Relaxed structures: AgCu2Al3O6

Biaxial strain was applied to AgCu2Al3O6 in the (001) plane. Positive strain is tensile. Indices refer to the conventional cell of the ordered crystal (C2/m). The atoms and the rest of the lattice relaxed, so that the only stress is the imposed one.

AgCu2Al3O6 (C2/m), -0.5% biaxial strain in the (001) plane, relaxed in PBEsol (VASP):
{"group": "C2/m", "cell": {"a": 14.148, "b": 2.847, "c": 6.698, "beta": 114.75}, "sites": [["Ag", "2a", 0, 0, 0], ["Al", "2c", 0, 0, 0.5], ["Al", "4i", 0.1699, 0.5, 0.8254], ["Cu", "4i", 0.1669, 0.5, 0.3326], ["O", "4i", 0.0787, 0, 0.8037], ["O", "4i", 0.0937, 0.5, 0.5088], ["O", "4i", 0.2357, 0.5, 0.1463]]}

AgCu2Al3O6 (C2/m), -1% biaxial strain in the (001) plane, relaxed in PBEsol (VASP):
{"group": "C2/m", "cell": {"a": 14.076, "b": 2.833, "c": 6.731, "beta": 114.65}, "sites": [["Ag", "2a", 0, 0, 0], ["Al", "2c", 0, 0, 0.5], ["Al", "4i", 0.17, 0.5, 0.8254], ["Cu", "4i", 0.1669, 0.5, 0.3327], ["O", "4i", 0.078, 0, 0.8025], ["O", "4i", 0.0944, 0.5, 0.5101], ["O", "4i", 0.235, 0.5, 0.1451]]}

AgCu2Al3O6 (C2/m), -1.5% biaxial strain in the (001) plane, relaxed in PBEsol (VASP):
{"group": "C2/m", "cell": {"a": 14.005, "b": 2.818, "c": 6.762, "beta": 114.56}, "sites": [["Ag", "2a", 0, 0, 0], ["Al", "2c", 0, 0, 0.5], ["Al", "4i", 0.17, 0.5, 0.8254], ["Cu", "4i", 0.167, 0.5, 0.3329], ["O", "4i", 0.0773, 0, 0.8014], ["O", "4i", 0.0951, 0.5, 0.5113], ["O", "4i", 0.2343, 0.5, 0.1439]]}

AgCu2Al3O6 (C2/m), -1.5% biaxial strain in the (001) plane, other dimensions held, relaxed in PBEsol (VASP):
{"group": "C2/m", "cell": {"a": 14.005, "b": 2.818, "c": 6.65, "beta": 114.52}, "sites": [["Ag", "2a", 0, 0, 0], ["Al", "2c", 0, 0, 0.5], ["Al", "4i", 0.17, 0.5, 0.8255], ["Cu", "4i", 0.1673, 0.5, 0.3334], ["O", "4i", 0.0784, 0, 0.8037], ["O", "4i", 0.0941, 0.5, 0.5093], ["O", "4i", 0.2352, 0.5, 0.1457]]}
